GaBP2 (Cm)

GaBP2 was built from GaP (P63mc) by replacing 50% of the Ga by B in an ordered pattern.

The geometry is from r2SCAN (our DFT code, 500 eV cutoff) under symmetry constraints. Single-point runs followed with the hybrid HSE06 (our DFT code). Values from PBEsol (our DFT code) follow a separate relaxation.

Computing times, on virtual CPUs of a shared AMD EPYC server
Method | k-points | One run
r2SCAN (our DFT code) | 4×4×4 | 61 s on 1 CPU
PBEsol (our DFT code) | 4×4×4 | 36 s on 1 CPU
M11-L (VASP) | 4×4×4 | not given
r2SCAN+D3(BJ) (our DFT code) | 4×4×4 | 39 s on 1 CPU
HISS (our DFT code) | 2×3×3 | 71 s on 1 CPU
HSE06 (our DFT code) | 2×3×3 | 60 s on 1 CPU
One run is the wall time to compute the 12-atom cell from scratch, at fixed geometry with those k-points, plus any analysis of its bands, orbitals and charges, which differs between methods.

The formation energy's elemental references include orthorhombic P.

Band gap (eV): r2SCAN gives 1.21, HSE06 gives 1.67, PBEsol gives 0.82
Formation energy (eV/atom): r2SCAN gives −0.357, PBEsol gives −0.296
Volume per atom (Å³): r2SCAN gives 15.51, PBEsol gives 15.32
Mean static permittivity: r2SCAN gives 10.6, PBEsol gives 11.8
Bulk modulus (GPa): PBEsol gives 119

In r2SCAN the gap is indirect; the valence edge is mainly P p.

At 0 K, r2SCAN finds no imaginary vibration at the zone centre. Its r2SCAN energy of mixing from GaP and BP in the P63mc structure is +137 meV/atom.

The crystal is monoclinic, Cm (No. 8), with a = 6.090 Å, b = 10.550 Å, c = 5.796 Å, β = 90.1°. Its sites are P 4b (0.012, 0.3525, 0.653), 2a (0.956, 0, 0.600), 2a (0.631, 0, 0.149), 4b (0.194, 0.1874, 0.099); B 4b (0.011, 0.3391, 0.000), 2a (0.649, 0, 0.506); Ga 2a (0.996, 0, 0.000), 4b (0.166, 0.1724, 0.498).